Orthorhombic CsK2CrO3 from first principles

The starting structure is that of KNa2GaO3 (Pnma), with Ga replaced by Cr, K replaced by Cs, and Na replaced by K.

VASP relaxed the atoms and the lattice in PBE+U, with PBE PAW potentials (O, K_sv, Cr_pv, Cs_sv), a 520 eV cutoff, Gaussian smearing of 0.05 eV, U = 3.7 eV on Cr d and 3×4×2 k-points along the computed cell's own vectors. r2SCAN was run once at that geometry, with no U, from the same starting spins. Its potential for Cr has the 3p shell in the core. The spins are collinear and spin–orbit coupling is left out, so no moment has an orbital part. An atom's moment is the part within a sphere round it, so the atoms' moments needn't add up to the cell's. In a test, such moments on V to Ni lay typically 0.2 to 0.4 μB from measured ordered moments. In a test, a search of spin orders like the one below ended with antiparallel spins for three in four known antiferromagnets, and with parallel ones for seven in eight ferromagnets.

Computing times, on virtual CPUs of a shared Intel Xeon server
Method | k-points | Work | Runs | Total CPU time
PBE+U (VASP) | 3×4×2 | 1 cell of 28 atoms, relaxed | 9 | 5.9 h
r2SCAN (VASP) | 3×4×2 | 1 cell of 28 atoms, fixed geometry | 1 | 89 min
A total includes any relaxation, mostly from another method's geometry, and further runs for band edges, spin states, other properties or references, whose cells and meshes can differ.

The PBE+U formation energy is against the pure elements, each relaxed by the same method but with no U on Cr. It includes the fitted corrections of Wang et al. (2021) that the Materials Project uses: −0.687 eV for each O and −1.999 eV for each Cr. In a test on known compounds, such values lay typically 0.05 eV per atom from measured enthalpies, and over 0.18 in one case of ten. It doesn't show whether the crystal is stable against other compounds.

The crystal is orthorhombic (Cmcm). Its 28-atom cell in JSON:
{"lattice_angstrom": [[7.0996, 0.0, 0.0], [0.0, 6.8729, 0.0], [0.0, 0.0, 11.7714]], "species": ["O", "O", "O", "O", "O", "O", "O", "O", "O", "O", "O", "O", "K", "K", "K", "K", "K", "K", "K", "K", "Cr", "Cr", "Cr", "Cr", "Cs", "Cs", "Cs", "Cs"], "fractional": [[0.2246, 0.25, 0.6398], [0.0, 0.5, 0.0], [0.0, 0.0, 0.0], [0.7246, 0.25, 0.1398], [0.2754, 0.75, 0.8602], [0.2246, 0.25, 0.3602], [0.7754, 0.75, 0.6398], [0.2754, 0.75, 0.1398], [0.5, 0.0, 0.5], [0.5, 0.5, 0.5], [0.7754, 0.75, 0.3602], [0.7246, 0.25, 0.8602], [0.5, 0.5, 0.2688], [0.0, 0.5, 0.7688], [0.0, 0.5, 0.2312], [0.5, 0.0, 0.2688], [0.5, 0.5, 0.7312], [0.5, 0.0, 0.7312], [0.0, 0.0, 0.7688], [0.0, 0.0, 0.2312], [0.3522, 0.25, 0.5], [0.8522, 0.25, 0.0], [0.1478, 0.75, 0.0], [0.6478, 0.75, 0.5], [0.1498, 0.75, 0.5], [0.3502, 0.25, 0.0], [0.8502, 0.25, 0.5], [0.6498, 0.75, 0.0]]}

Spin moments in μB, in the same order of atoms:
PBE+U: −0.02 0.00 0.00 0.02 −0.02 −0.02 0.02 −0.02 0.00 0.00 0.02 0.02 0.00 0.00 0.00 0.00 0.00 0.00 0.00 0.00 2.82 −2.82 2.82 −2.82 0.00 0.00 0.00 0.00
r2SCAN: 0.00 0.00 0.00 0.00 0.00 0.00 0.00 0.00 0.00 0.00 0.00 0.00 0.00 0.00 0.00 0.00 0.00 0.00 0.00 0.00 −2.67 2.67 −2.67 2.67 0.00 0.00 0.00 0.00

Net spin moment of the 28-atom cell: PBE+U gives 0.00 μB, r2SCAN gives 0.01 μB
Formation energy: PBE+U gives −1.707 eV/atom
Volume: PBE+U gives 20.51 Å³ per atom

In PBE+U the state given has antiparallel spins that cancel, and a gap at the computed k-points. Its spins started with sizes of 4 μB on Cr. The crystal was first relaxed from a start with parallel spins, and two other patterns of signs were then tried at that geometry. The lower lay 4 meV per atom of Cr below the first state, so it was relaxed in its turn and is the one given. The first had parallel spins, with a net moment of 12.00 μB for this cell. So small a difference leaves the true order open. The relaxation kept the symmetry of the atoms and their starting spins. Any distortions of under 0.02 Å were then averaged out. The crystal started in the space group Pnma and ended in Cmcm. That change may belong to this one state at 0 K, and need not be seen in a sample.